Relaxed structures from a DFT study of interstitial P in C (Fd-3m)

They can include metastable forms and reference structures, such as a clean host or a free molecule. Learned potentials proposed many of the starting structures, and made any amorphous part.

A periodic cell (C128P, charge -3), relaxed in r2SCAN with forces of up to 0.14 eV/Å left:
129
Lattice="7.1195 -7.1195 0 7.1195 0 7.1195 0 -7.1195 7.1195" pbc="T T T"
C 3.085 -2.275 1.284
C 1.283 -0.449 1.295
C 6.696 -5.766 1.368
C 4.904 -3.98 1.365
C 7.53 -8.466 2.212
C 5.796 -6.663 2.235
C 4.007 -4.89 2.235
C 2.193 -3.141 2.22
C 2.927 -0.662 2.899
C 6.681 -7.558 3.121
C 4.901 -5.781 3.123
C 8.499 -5.805 3.138
C 3.105 -4.016 3.114
C 6.696 -4.006 3.123
C 1.283 -2.265 3.111
C 4.897 -2.296 3.059
C 7.546 -10.236 4.014
C 9.28 -8.516 3.954
C 5.794 -8.44 4.017
C 4.01 -6.67 4.01
C 7.59 -6.67 4.01
C 2.222 -4.89 4.018
C 5.795 -4.894 4.011
C 3.998 -3.139 3.989
C 4.678 -0.685 4.542
C 6.693 -9.31 4.914
C 4.9 -7.555 4.898
C 8.499 -7.541 4.874
C 3.113 -5.78 4.899
C 6.687 -5.781 4.897
C 1.375 -3.979 4.918
C 4.897 -4.011 4.89
C 8.466 -3.993 4.9
C 3.091 -2.245 4.877
C 6.665 -2.227 4.875
C 10.275 -5.591 5.078
C 11.099 -8.461 5.719
C 9.36 -10.222 5.784
C 4.005 -8.441 5.791
C 7.603 -8.425 5.785
C 2.222 -6.662 5.792
C 5.795 -6.667 5.786
C 9.398 -6.621 5.79
C 4.009 -4.894 5.786
C 7.571 -4.89 5.789
C 5.779 -3.113 5.777
C 7.681 -11.947 5.854
C 5.807 -10.144 5.861
C 4.886 -2.211 6.644
C 6.712 -11.062 6.734
C 4.903 -9.31 6.699
C 8.485 -9.321 6.68
C 3.105 -7.564 6.665
C 6.696 -7.555 6.673
C 10.278 -7.532 6.655
C 1.377 -5.76 6.701
C 4.898 -5.788 6.67
C 8.472 -5.781 6.682
C 3.126 -3.999 6.682
C 6.665 -4.006 6.675
C 8.414 -2.209 6.66
C 6.65 -0.394 6.668
C 12.07 -5.657 6.801
C 10.2 -3.922 6.755
C 2.193 -8.459 7.537
C 5.795 -8.458 7.548
C 12.884 -8.433 7.545
C 3.999 -6.69 7.541
C 7.546 -13.792 7.562
C 9.361 -12.015 7.578
C 5.812 -11.939 7.649
C 3.99 -10.215 7.58
C 7.599 -10.203 7.594
C 11.132 -10.234 7.566
C 9.379 -8.431 7.561
C 7.574 -6.668 7.565
C 11.143 -6.646 7.579
C 5.78 -4.905 7.567
C 9.324 -4.875 7.594
C 7.537 -3.116 7.565
C 4.896 -7.621 8.385
C 3.093 -5.801 8.438
C 8.485 -11.119 8.479
C 6.696 -9.333 8.466
C 10.256 -9.337 8.463
C 8.474 -7.556 8.456
C 12.017 -7.548 8.46
C 6.665 -5.806 8.454
C 10.232 -5.774 8.468
C 4.887 -4.038 8.473
C 8.413 -4.02 8.474
C 6.645 -2.23 8.453
C 3.943 -8.562 9.237
C 9.281 -13.843 9.285
C 11.1 -12.082 9.343
C 5.796 -10.251 9.338
C 7.585 -8.45 9.349
C 5.781 -6.751 9.257
C 7.603 -12.013 9.373
C 12.883 -10.254 9.37
C 9.38 -10.235 9.369
C 11.132 -8.444 9.354
C 9.345 -6.66 9.357
C 7.523 -4.913 9.375
C 4.681 -6.143 10.001
C 8.474 -9.342 10.245
C 6.671 -7.578 10.223
C 10.238 -7.555 10.244
C 10.276 -11.143 10.269
C 12.017 -9.337 10.252
C 8.442 -5.783 10.252
C 6.64 -4.014 10.295
C 3.891 -7.132 10.669
C 5.78 -8.544 11.048
C 7.574 -10.23 11.134
C 9.344 -8.442 11.14
C 9.396 -12.008 11.177
C 11.142 -10.211 11.159
C 7.56 -6.642 11.163
C 13.019 -11.835 11.429
P 12.006 -13.264 11.668
C 10.23 -9.327 12.024
C 8.444 -7.548 12.017
C 12.055 -10.983 12.145
C 6.827 -5.655 12.153
C 9.322 -10.203 12.924
C 7.527 -8.43 12.888
C 13.036 -13.502 13.085
C 11.087 -11.845 13.066

A periodic cell (C128P, charge -1), relaxed in r2SCAN with forces of up to 0.16 eV/Å left:
129
Lattice="7.1195 -7.1195 0 7.1195 0 7.1195 0 -7.1195 7.1195" pbc="T T T"
C 0.396 -0.352 0.398
C 4.863 -3.961 1.332
C 3.149 -2.272 1.342
C 1.346 -0.777 1.352
C 6.512 -5.513 1.48
C 5.785 -6.648 2.218
C 3.998 -4.891 2.226
C 2.23 -3.144 2.235
C 7.575 -8.578 2.286
C 6.693 -7.57 3.098
C 4.886 -5.785 3.124
C 8.403 -5.744 3.105
C 3.117 -4.014 3.118
C 4.894 -2.217 3.115
C 6.649 -3.924 3.165
C 1.34 -2.273 3.151
C 3.177 -0.506 3.174
C 7.567 -10.237 4.006
C 9.364 -8.456 4.001
C 5.782 -8.448 3.994
C 4.002 -6.666 4.006
C 7.564 -6.674 3.99
C 2.223 -4.891 4.002
C 5.776 -4.885 4.013
C 4.003 -3.114 4.006
C 6.674 -9.332 4.887
C 4.889 -7.563 4.892
C 8.462 -7.559 4.88
C 3.122 -5.784 4.888
C 6.671 -5.79 4.889
C 10.241 -5.8 4.886
C 1.33 -3.96 4.864
C 4.892 -4.012 4.894
C 8.457 -4.026 4.884
C 6.677 -2.268 4.866
C 3.113 -2.215 4.894
C 4.912 -0.443 4.914
C 7.572 -11.924 5.73
C 5.773 -10.208 5.777
C 9.353 -10.196 5.771
C 11.124 -8.46 5.789
C 3.99 -8.448 5.787
C 7.563 -8.437 5.774
C 5.776 -6.674 5.781
C 9.347 -6.677 5.777
C 2.216 -6.645 5.79
C 4.011 -4.884 5.78
C 7.562 -4.911 5.779
C 5.777 -3.14 5.781
C 1.483 -5.511 6.514
C 6.587 -0.685 6.594
C 6.663 -11.07 6.665
C 4.885 -9.332 6.676
C 8.458 -9.315 6.666
C 3.095 -7.57 6.696
C 6.67 -7.558 6.671
C 10.241 -7.56 6.673
C 4.887 -5.791 6.674
C 8.456 -5.794 6.671
C 12.032 -5.787 6.692
C 6.669 -4.032 6.672
C 10.243 -4.025 6.673
C 3.165 -3.925 6.653
C 4.864 -2.269 6.679
C 8.47 -2.301 6.655
C 9.451 -11.857 7.496
C 12.838 -8.551 7.546
C 5.726 -11.924 7.575
C 4.002 -10.238 7.571
C 7.558 -10.185 7.561
C 11.13 -10.225 7.562
C 2.28 -8.579 7.58
C 5.771 -8.438 7.566
C 9.348 -8.439 7.565
C 3.987 -6.675 7.57
C 7.561 -6.675 7.565
C 11.131 -6.675 7.565
C 5.774 -4.911 7.567
C 9.346 -4.91 7.564
C 7.559 -3.161 7.564
P 7.851 -13.196 7.849
C 12.029 -7.566 8.435
C 3.106 -5.747 8.409
C 8.46 -11.036 8.46
C 6.665 -9.315 8.459
C 10.244 -9.326 8.456
C 4.879 -7.561 8.464
C 8.455 -7.558 8.458
C 6.669 -5.794 8.459
C 10.238 -5.789 8.456
C 4.881 -4.026 8.46
C 8.456 -4.031 8.459
C 6.651 -2.301 8.473
C 9.042 -13.612 9.047
C 11.105 -12.033 9.348
C 11.133 -8.444 9.345
C 9.345 -6.674 9.349
C 7.496 -11.859 9.448
C 12.887 -10.274 9.352
C 5.769 -10.198 9.357
C 9.35 -10.198 9.355
C 4 -8.458 9.368
C 7.561 -8.439 9.351
C 5.774 -6.678 9.351
C 7.56 -4.91 9.351
C 10.229 -11.126 10.233
C 12.013 -9.351 10.233
C 8.454 -9.325 10.246
C 6.671 -7.56 10.243
C 10.237 -7.561 10.24
C 4.885 -5.8 10.244
C 8.454 -5.789 10.241
C 6.67 -4.025 10.246
C 11.125 -13.83 11.129
C 9.343 -12.032 11.11
C 12.9 -12.03 11.137
C 7.558 -10.226 11.133
C 11.12 -10.238 11.125
C 5.785 -8.46 11.128
C 9.341 -8.444 11.139
C 7.561 -6.675 11.135
C 12.014 -11.127 12.017
C 10.23 -9.351 12.017
C 8.432 -7.564 12.033
C 6.69 -5.788 12.035
C 7.541 -8.551 12.844
C 12.932 -13.826 12.938
C 11.132 -12.03 12.903
C 9.348 -10.275 12.892

A periodic cell (C128P, charge -2, net moment 1 μB), relaxed in r2SCAN with forces of up to 0.12 eV/Å left:
129
Lattice="7.1195 -7.1195 0 7.1195 0 7.1195 0 -7.1195 7.1195" pbc="T T T"
C 0.375 -0.238 0.389
C 4.852 -3.962 1.343
C 3.137 -2.254 1.34
C 1.321 -0.692 1.328
C 6.469 -5.535 1.57
C 5.763 -6.658 2.248
C 3.991 -4.892 2.233
C 2.226 -3.132 2.231
C 7.574 -8.544 2.271
C 6.685 -7.574 3.106
C 4.87 -5.792 3.141
C 8.383 -5.741 3.105
C 3.114 -4.01 3.115
C 1.339 -2.256 3.139
C 4.892 -2.215 3.116
C 6.624 -3.921 3.197
C 3.183 -0.506 3.181
C 7.57 -10.233 3.999
C 5.783 -8.458 4
C 9.369 -8.45 3.997
C 4.002 -6.674 4.005
C 7.562 -6.679 3.993
C 2.23 -4.891 3.994
C 5.761 -4.884 4.032
C 4.002 -3.111 4.006
C 6.675 -9.343 4.891
C 4.892 -7.572 4.894
C 8.462 -7.564 4.882
C 3.139 -5.791 4.872
C 6.668 -5.793 4.895
C 10.239 -5.802 4.888
C 1.341 -3.961 4.853
C 4.896 -4.01 4.897
C 8.454 -4.026 4.889
C 6.68 -2.259 4.877
C 3.114 -2.214 4.893
C 4.913 -0.437 4.915
C 7.608 -11.941 5.722
C 5.777 -10.228 5.782
C 9.364 -10.2 5.762
C 3.996 -8.459 5.788
C 11.127 -8.458 5.789
C 7.567 -8.449 5.777
C 2.247 -6.657 5.766
C 5.78 -6.681 5.784
C 9.345 -6.682 5.779
C 4.03 -4.883 5.764
C 7.561 -4.911 5.783
C 5.78 -3.135 5.785
C 1.573 -5.535 6.471
C 3.197 -3.923 6.628
C 6.594 -0.657 6.601
C 6.678 -11.102 6.679
C 4.889 -9.343 6.678
C 8.46 -9.332 6.668
C 3.104 -7.574 6.687
C 6.672 -7.569 6.674
C 10.24 -7.566 6.675
C 4.893 -5.794 6.671
C 8.456 -5.797 6.674
C 12.033 -5.792 6.704
C 6.672 -4.028 6.676
C 10.24 -4.024 6.677
C 4.874 -2.261 6.681
C 8.466 -2.285 6.661
C 9.517 -11.873 7.433
C 12.849 -8.537 7.546
C 5.72 -11.94 7.61
C 3.994 -10.233 7.575
C 7.557 -10.212 7.562
C 11.141 -10.224 7.555
C 2.265 -8.544 7.579
C 9.346 -8.452 7.564
C 5.775 -8.449 7.57
C 3.99 -6.682 7.568
C 7.562 -6.683 7.566
C 11.129 -6.681 7.57
C 5.779 -4.912 7.566
C 9.345 -4.911 7.567
C 7.561 -3.152 7.566
P 7.818 -13.03 7.817
C 8.424 -11.102 8.429
C 12.025 -7.571 8.443
C 3.107 -5.745 8.389
C 6.667 -9.332 8.461
C 10.238 -9.345 8.453
C 4.881 -7.567 8.463
C 8.455 -7.569 8.458
C 6.671 -5.797 8.459
C 10.236 -5.792 8.459
C 4.886 -4.026 8.457
C 8.456 -4.026 8.458
C 6.658 -2.285 8.469
C 8.988 -13.546 8.994
C 11.105 -12.037 9.343
C 9.34 -10.232 9.345
C 7.56 -8.452 9.35
C 11.127 -8.457 9.343
C 5.776 -6.682 9.349
C 9.344 -6.681 9.347
C 7.563 -4.911 9.349
C 12.893 -10.27 9.35
C 5.759 -10.201 9.368
C 3.996 -8.452 9.372
C 7.433 -11.872 9.513
C 10.225 -11.137 10.228
C 12.012 -9.357 10.234
C 8.451 -9.345 10.24
C 6.673 -7.565 10.243
C 10.235 -7.571 10.238
C 4.887 -5.802 10.243
C 8.457 -5.793 10.238
C 6.674 -4.023 10.243
C 11.125 -13.831 11.128
C 9.338 -12.036 11.109
C 12.906 -12.033 11.137
C 7.551 -10.224 11.145
C 11.119 -10.249 11.123
C 5.785 -8.458 11.132
C 9.339 -8.457 11.132
C 7.566 -6.681 11.133
C 12.017 -11.134 12.019
C 10.232 -9.357 12.015
C 8.442 -7.57 12.028
C 6.702 -5.792 12.035
C 12.932 -13.825 12.937
C 11.132 -12.033 12.909
C 9.346 -10.27 12.897
C 7.542 -8.537 12.855

A periodic cell (C128P, charge +1), relaxed in r2SCAN with forces of up to 0.11 eV/Å left:
129
Lattice="7.1195 -7.1195 0 7.1195 0 7.1195 0 -7.1195 7.1195" pbc="T T T"
C 6.692 -5.787 1.333
C 1.305 -0.396 1.323
C 5.213 -3.873 1.4
C 2.984 -2.053 1.409
C 3.896 -4.134 1.97
C 7.531 -8.419 2.216
C 5.809 -6.724 2.2
C 3.961 -5.417 2.152
C 2.111 -2.979 2.262
C 6.668 -7.561 3.103
C 4.912 -5.898 3.093
C 8.448 -5.761 3.11
C 6.707 -3.972 3.127
C 3.058 -3.767 3.126
C 1.262 -2.154 3.129
C 4.915 -2.152 3.125
C 3.103 -0.393 3.123
C 7.538 -10.204 4
C 5.77 -8.448 3.995
C 9.319 -8.408 4.005
C 3.986 -6.711 4.007
C 7.547 -6.653 3.991
C 2.239 -4.852 3.956
C 5.751 -4.872 3.955
C 3.996 -3.02 4.021
C 6.663 -9.33 4.887
C 4.881 -7.556 4.884
C 8.435 -7.536 4.889
C 3.118 -5.756 4.859
C 6.648 -5.764 4.866
C 10.224 -5.779 4.879
C 1.335 -3.975 4.867
C 4.873 -3.979 4.861
C 8.437 -3.988 4.885
C 3.106 -2.172 4.897
C 6.671 -2.2 4.888
C 4.889 -0.41 4.894
C 7.568 -11.986 5.764
C 5.782 -10.213 5.771
C 9.339 -10.21 5.765
C 3.988 -8.419 5.763
C 7.55 -8.434 5.775
C 11.113 -8.435 5.769
C 5.766 -6.652 5.766
C 9.325 -6.664 5.773
C 2.215 -6.641 5.759
C 3.995 -4.87 5.757
C 7.537 -4.881 5.766
C 5.773 -3.099 5.761
C 4.93 -9.253 6.611
C 10.222 -7.58 6.64
C 10.142 -4.095 6.593
C 6.69 -11.102 6.663
C 8.45 -9.33 6.656
C 3.102 -7.52 6.656
C 6.664 -7.536 6.662
C 1.331 -5.757 6.656
C 4.884 -5.758 6.652
C 8.412 -5.789 6.662
C 11.997 -5.771 6.687
C 3.107 -3.986 6.653
C 6.659 -3.987 6.657
C 4.885 -2.216 6.653
C 8.437 -2.201 6.668
C 6.667 -0.426 6.667
C 9.338 -11.991 7.547
C 11.115 -10.224 7.545
C 9.33 -8.456 7.547
C 12.899 -8.461 7.543
C 2.177 -8.376 7.55
C 11.108 -6.744 7.517
C 3.993 -6.639 7.548
C 5.771 -4.874 7.547
C 7.557 -13.769 7.552
C 5.834 -12.005 7.584
P 3.946 -10.267 7.649
C 7.573 -10.205 7.554
C 5.791 -8.406 7.556
C 7.538 -6.665 7.552
C 9.296 -4.94 7.557
C 7.549 -3.099 7.552
C 8.455 -11.105 8.442
C 10.225 -9.343 8.438
C 8.421 -7.579 8.441
C 12.015 -7.599 8.428
C 4.885 -7.52 8.443
C 10.142 -5.986 8.396
C 3.106 -5.756 8.441
C 6.661 -5.761 8.44
C 4.885 -3.989 8.44
C 6.663 -2.213 8.443
C 6.723 -9.277 8.454
C 8.434 -3.977 8.457
C 9.331 -13.757 9.336
C 7.572 -11.996 9.34
C 11.114 -11.993 9.334
C 9.338 -10.223 9.336
C 12.891 -10.223 9.333
C 11.113 -8.467 9.332
C 7.569 -8.423 9.338
C 9.278 -6.75 9.334
C 5.776 -6.641 9.336
C 7.55 -4.873 9.333
C 5.922 -10.123 9.388
C 3.989 -8.375 9.362
C 10.226 -11.11 10.226
C 8.45 -9.334 10.229
C 12.005 -9.341 10.226
C 10.211 -7.595 10.23
C 6.676 -7.526 10.226
C 4.886 -5.758 10.227
C 8.452 -5.765 10.206
C 6.662 -3.986 10.227
C 11.113 -13.764 11.12
C 9.334 -11.996 11.117
C 12.894 -11.993 11.118
C 7.568 -10.22 11.132
C 11.112 -10.225 11.119
C 9.329 -8.457 11.123
C 5.789 -8.403 11.128
C 7.562 -6.644 11.116
C 12.003 -11.11 12.008
C 10.223 -9.338 12.009
C 8.448 -7.544 12.002
C 6.671 -5.757 12.007
C 12.899 -13.766 12.906
C 11.107 -12.028 12.877
C 9.311 -10.228 12.884
C 7.553 -8.431 12.895

A periodic cell (C128P, net moment 1 μB), relaxed in r2SCAN with forces of up to 0.20 eV/Å left:
129
Lattice="7.1195 -7.1195 0 7.1195 0 7.1195 0 -7.1195 7.1195" pbc="T T T"
C 4.997 -3.769 1.285
C 3.094 -2.153 1.336
C 6.648 -5.779 1.375
C 1.304 -0.423 1.353
C 7.49 -8.418 2.229
C 2.077 -2.929 2.205
C 5.79 -6.739 2.255
C 3.946 -5.389 2.396
C 4.227 -4.106 2.414
C 6.658 -7.574 3.135
C 8.457 -5.787 3.139
C 6.731 -4.015 3.105
C 5.047 -2.171 3.076
C 1.202 -2.12 3.113
C 3.096 -0.438 3.147
C 4.928 -5.994 3.219
P 2.982 -3.522 3.495
C 4.558 -3.416 3.689
C 7.506 -10.222 4.034
C 5.767 -8.466 4.037
C 9.233 -8.39 4.034
C 7.559 -6.678 4.031
C 5.865 -4.996 4.034
C 4.01 -6.767 4.094
C 2.168 -4.92 4.124
C 6.648 -9.34 4.93
C 8.417 -7.527 4.925
C 3.12 -5.804 4.946
C 6.717 -5.818 4.926
C 10.232 -5.786 4.927
C 5.038 -4.09 4.901
C 8.468 -4.01 4.926
C 2.866 -2.233 4.885
C 6.695 -2.228 4.913
C 4.875 -0.469 4.898
C 4.886 -7.601 4.957
C 1.241 -4.021 4.984
C 11.083 -8.532 5.724
C 7.503 -12.022 5.835
C 5.764 -10.227 5.815
C 9.247 -10.226 5.843
C 4 -8.452 5.819
C 7.542 -8.44 5.817
C 2.215 -6.673 5.821
C 5.788 -6.679 5.815
C 9.339 -6.674 5.815
C 4.017 -4.89 5.79
C 7.587 -4.903 5.821
C 5.818 -3.142 5.793
C 4.875 -2.266 6.647
C 6.65 -11.121 6.715
C 4.887 -9.303 6.68
C 8.425 -9.343 6.716
C 10.227 -7.614 6.657
C 3.106 -7.548 6.699
C 6.675 -7.543 6.704
C 1.311 -5.782 6.704
C 4.902 -5.777 6.697
C 8.478 -5.773 6.726
C 11.992 -5.787 6.716
C 3.1 -3.999 6.676
C 6.693 -4.009 6.702
C 10.252 -3.994 6.722
C 8.454 -2.218 6.702
C 6.655 -0.453 6.693
C 4.014 -10.151 7.548
C 7.533 -13.785 7.587
C 5.757 -11.985 7.615
C 9.338 -12.014 7.577
C 7.571 -10.219 7.582
C 11.111 -10.248 7.567
C 9.336 -8.466 7.584
C 12.876 -8.482 7.554
C 2.208 -8.414 7.577
C 5.798 -8.421 7.579
C 4.005 -6.663 7.587
C 7.574 -6.664 7.6
C 11.11 -6.738 7.558
C 5.789 -4.891 7.589
C 9.381 -4.887 7.64
C 7.56 -3.115 7.587
C 6.761 -9.28 8.44
C 8.46 -11.126 8.466
C 10.231 -9.358 8.467
C 8.457 -7.57 8.488
C 12.008 -7.607 8.46
C 4.902 -7.543 8.48
C 10.223 -5.909 8.481
C 3.11 -5.782 8.473
C 6.682 -5.774 8.485
C 4.886 -4.009 8.469
C 8.451 -3.981 8.501
C 6.644 -2.228 8.459
C 5.948 -10.107 9.274
C 9.333 -13.789 9.364
C 7.581 -12.022 9.357
C 11.116 -12.016 9.364
C 9.346 -10.243 9.362
C 12.885 -10.24 9.361
C 11.114 -8.48 9.365
C 4.013 -8.436 9.373
C 7.596 -8.432 9.361
C 5.79 -6.66 9.373
C 9.319 -6.72 9.377
C 7.563 -4.88 9.383
C 10.232 -11.13 10.258
C 8.465 -9.351 10.256
C 12.003 -9.357 10.26
C 10.225 -7.608 10.277
C 6.698 -7.544 10.258
C 4.885 -5.784 10.259
C 8.452 -5.777 10.267
C 6.651 -4.004 10.262
C 11.111 -13.797 11.148
C 7.583 -10.244 11.143
C 5.821 -8.432 11.143
C 9.347 -12.019 11.151
C 12.883 -12.017 11.154
C 11.115 -10.242 11.153
C 9.339 -8.475 11.158
C 7.563 -6.665 11.156
C 12.001 -11.127 12.047
C 8.455 -7.566 12.041
C 6.645 -5.794 12.046
C 10.232 -9.353 12.05
C 12.875 -13.807 12.933
C 11.116 -12.016 12.943
C 9.346 -10.238 12.943
C 7.563 -8.454 12.927

A periodic cell (C128P, charge -1), relaxed in r2SCAN with forces of up to 0.14 eV/Å left:
129
Lattice="7.1195 -7.1195 0 7.1195 0 7.1195 0 -7.1195 7.1195" pbc="T T T"
C 6.67 -5.819 1.326
C 4.886 -4.041 1.325
C 3.111 -2.256 1.33
C 1.336 -0.472 1.33
C 7.544 -8.488 2.207
C 5.769 -6.709 2.209
C 3.984 -4.929 2.215
C 2.211 -3.142 2.215
C 6.657 -7.593 3.103
C 4.887 -5.819 3.102
C 8.45 -5.815 3.111
C 3.112 -4.061 3.083
C 6.679 -4.04 3.105
C 4.917 -2.265 3.084
C 1.29 -2.248 3.074
C 3.104 -0.468 3.099
C 9.235 -8.429 3.893
C 4.047 -3.236 3.908
C 7.539 -10.266 3.998
C 5.768 -8.484 3.995
C 3.996 -6.704 3.997
C 7.533 -6.694 4
C 2.211 -4.93 4.002
C 5.786 -4.939 3.995
C 5.089 -0.465 4.837
C 6.657 -9.372 4.89
C 4.885 -7.594 4.888
C 8.403 -7.564 4.888
C 3.11 -5.815 4.889
C 6.662 -5.812 4.887
C 10.225 -5.83 4.923
C 1.288 -4.072 4.897
C 4.918 -4.061 4.879
C 8.461 -4.042 4.888
C 6.724 -2.271 4.872
P 3.119 -2.206 4.941
C 4.517 -1.498 5.644
C 7.542 -12.057 5.776
C 9.231 -10.373 5.832
C 5.77 -10.267 5.779
C 3.997 -8.485 5.779
C 7.538 -8.482 5.782
C 2.224 -6.704 5.78
C 5.769 -6.702 5.779
C 9.243 -6.61 5.835
C 4 -4.928 5.774
C 7.545 -4.913 5.785
C 5.871 -3.197 5.783
C 10.417 -8.266 6.024
C 6.655 -11.161 6.67
C 4.885 -9.376 6.67
C 8.402 -9.376 6.699
C 3.113 -7.593 6.67
C 6.653 -7.589 6.673
C 1.336 -5.813 6.671
C 4.886 -5.812 6.67
C 8.384 -5.755 6.679
C 11.997 -5.827 6.665
C 6.699 -4.054 6.664
C 3.105 -4.046 6.674
C 10.227 -4.034 6.673
C 5.093 -2.308 6.675
C 8.463 -2.256 6.671
C 6.705 -0.469 6.675
C 9.991 -7.373 6.889
C 11.134 -10.227 7.522
C 7.574 -13.822 7.561
C 5.769 -12.054 7.555
C 9.346 -12.047 7.568
C 3.996 -10.266 7.559
C 7.532 -10.264 7.568
C 2.224 -8.483 7.561
C 5.77 -8.484 7.561
C 12.951 -8.492 7.573
C 3.998 -6.703 7.561
C 7.521 -6.688 7.576
C 11.076 -6.661 7.602
C 5.774 -4.918 7.559
C 9.319 -4.904 7.569
C 7.567 -3.144 7.562
C 9.241 -8.426 7.654
C 8.449 -11.151 8.448
C 10.225 -9.34 8.434
C 11.997 -7.599 8.435
C 4.885 -4.023 8.442
C 6.66 -9.378 8.452
C 4.887 -7.594 8.452
C 8.382 -7.583 8.509
C 3.111 -5.811 8.451
C 6.649 -5.806 8.457
C 10.22 -5.788 8.476
C 8.446 -4.025 8.455
C 6.682 -2.246 8.457
C 9.347 -13.813 9.335
C 7.561 -12.046 9.336
C 11.121 -12.042 9.34
C 5.785 -10.269 9.326
C 9.346 -10.258 9.328
C 12.893 -10.259 9.336
C 4 -8.488 9.336
C 11.114 -8.477 9.333
C 5.774 -6.705 9.345
C 7.549 -4.919 9.345
C 7.544 -8.479 9.35
C 9.319 -6.694 9.36
C 10.232 -11.155 10.227
C 8.459 -9.375 10.222
C 12.002 -9.372 10.224
C 6.697 -7.601 10.21
C 10.226 -7.59 10.23
C 4.885 -5.82 10.241
C 8.446 -5.808 10.239
C 6.657 -4.033 10.231
C 9.348 -12.054 11.123
C 12.893 -12.046 11.124
C 7.587 -10.274 11.109
C 11.117 -10.266 11.117
C 5.867 -8.48 11.068
C 9.343 -8.485 11.117
C 7.566 -6.702 11.12
C 11.134 -13.858 11.155
C 12.003 -11.158 12.012
C 10.232 -9.375 12.007
C 8.461 -7.593 12.007
C 6.681 -5.807 12.018
C 12.95 -13.808 12.891
C 11.114 -12.049 12.905
C 9.344 -10.266 12.898
C 7.583 -8.487 12.896

A periodic cell (C128P, charge -2, net moment 1 μB), relaxed in r2SCAN with forces of up to 0.13 eV/Å left:
129
Lattice="7.1195 -7.1195 0 7.1195 0 7.1195 0 -7.1195 7.1195" pbc="T T T"
C 6.683 -5.798 1.32
C 4.907 -4.017 1.318
C 3.076 -2.281 1.315
C 1.326 -0.468 1.316
C 7.561 -8.477 2.208
C 5.795 -6.689 2.212
C 4.024 -4.907 2.212
C 2.228 -3.136 2.202
C 6.682 -7.58 3.103
C 4.911 -5.797 3.105
C 8.446 -5.794 3.109
C 3.139 -4.012 3.102
C 6.681 -4.013 3.102
C 1.338 -2.245 3.099
C 4.907 -2.219 3.074
C 3.095 -0.456 3.098
C 7.57 -10.256 3.99
C 5.793 -8.471 3.994
C 9.34 -8.473 3.994
C 4.024 -6.689 3.995
C 7.561 -6.685 4
C 2.264 -4.905 3.999
C 5.796 -4.906 3.999
C 4.027 -3.119 3.988
C 6.684 -9.362 4.884
C 4.907 -7.584 4.882
C 8.458 -7.577 4.886
C 3.14 -5.798 4.89
C 6.679 -5.793 4.896
C 10.196 -5.794 4.922
C 1.353 -4.021 4.881
C 4.917 -4.014 4.89
C 8.45 -4.02 4.884
C 3.13 -2.237 4.878
C 6.673 -2.221 4.863
C 4.907 -0.433 4.861
C 3.996 -8.488 5.748
C 7.57 -12.031 5.765
C 9.36 -10.251 5.774
C 5.785 -10.249 5.772
C 7.57 -8.468 5.778
C 11.147 -8.466 5.76
C 2.218 -6.699 5.753
C 5.792 -6.69 5.785
C 9.347 -6.68 5.778
C 4.03 -4.914 5.789
C 7.566 -4.883 5.778
C 5.826 -3.13 5.77
C 4.906 -9.381 6.639
C 3.037 -7.625 6.583
C 8.493 -5.795 6.637
C 6.744 -3.955 6.596
C 6.685 -11.137 6.66
C 8.472 -9.359 6.664
C 6.687 -7.568 6.672
C 10.259 -7.579 6.653
C 4.858 -5.869 6.673
C 1.339 -5.802 6.657
C 12.026 -5.796 6.658
C 3.132 -4.028 6.67
C 10.245 -4.02 6.661
C 4.918 -2.249 6.655
C 8.45 -2.243 6.661
C 6.68 -0.461 6.655
C 3.865 -6.814 7.389
C 7.564 -13.811 7.546
C 5.793 -12.027 7.549
C 4.004 -10.26 7.544
C 2.194 -8.49 7.529
C 5.767 -8.488 7.53
C 9.384 -8.477 7.546
C 12.915 -8.477 7.548
C 7.66 -6.675 7.504
C 11.143 -6.689 7.549
C 9.366 -4.905 7.547
C 7.567 -3.137 7.525
C 9.344 -12.031 7.553
C 11.15 -10.266 7.556
C 7.57 -10.243 7.553
C 5.545 -5.258 7.9
C 4.647 -7.785 8.215
C 8.458 -11.135 8.444
C 10.259 -9.368 8.44
C 8.521 -7.594 8.428
C 12.031 -7.582 8.438
C 6.934 -5.803 8.444
C 10.26 -5.796 8.439
C 8.492 -3.995 8.438
C 6.68 -2.254 8.434
C 6.686 -9.347 8.454
C 3.094 -5.826 8.465
C 4.858 -4.03 8.51
P 5.042 -6.437 9.079
C 9.322 -13.813 9.335
C 7.564 -12.025 9.333
C 12.912 -10.261 9.331
C 5.794 -10.242 9.327
C 9.337 -10.232 9.341
C 3.93 -8.53 9.287
C 11.144 -8.473 9.33
C 9.386 -6.69 9.331
C 7.659 -4.863 9.317
C 7.652 -8.522 9.352
C 6.487 -6.749 9.383
C 10.986 -11.865 9.457
C 8.495 -9.379 10.215
C 12.026 -9.36 10.226
C 10.262 -7.581 10.222
C 8.52 -5.786 10.235
C 6.687 -4.03 10.209
C 10.157 -11.06 10.267
C 6.894 -7.655 10.297
C 11.768 -12.689 10.425
C 9.314 -12.007 11.133
C 12.887 -12.007 11.13
C 7.572 -10.244 11.109
C 11.115 -10.225 11.131
C 9.368 -8.471 11.113
C 5.818 -8.436 11.078
C 11.052 -13.765 11.171
C 7.651 -6.71 11.163
C 12.026 -11.116 12.023
C 10.247 -9.358 12
C 8.494 -7.574 12.02
C 6.686 -5.812 11.989
C 12.913 -13.804 12.883
C 11.124 -12.022 12.901
C 9.346 -10.249 12.89
C 7.572 -8.467 12.886
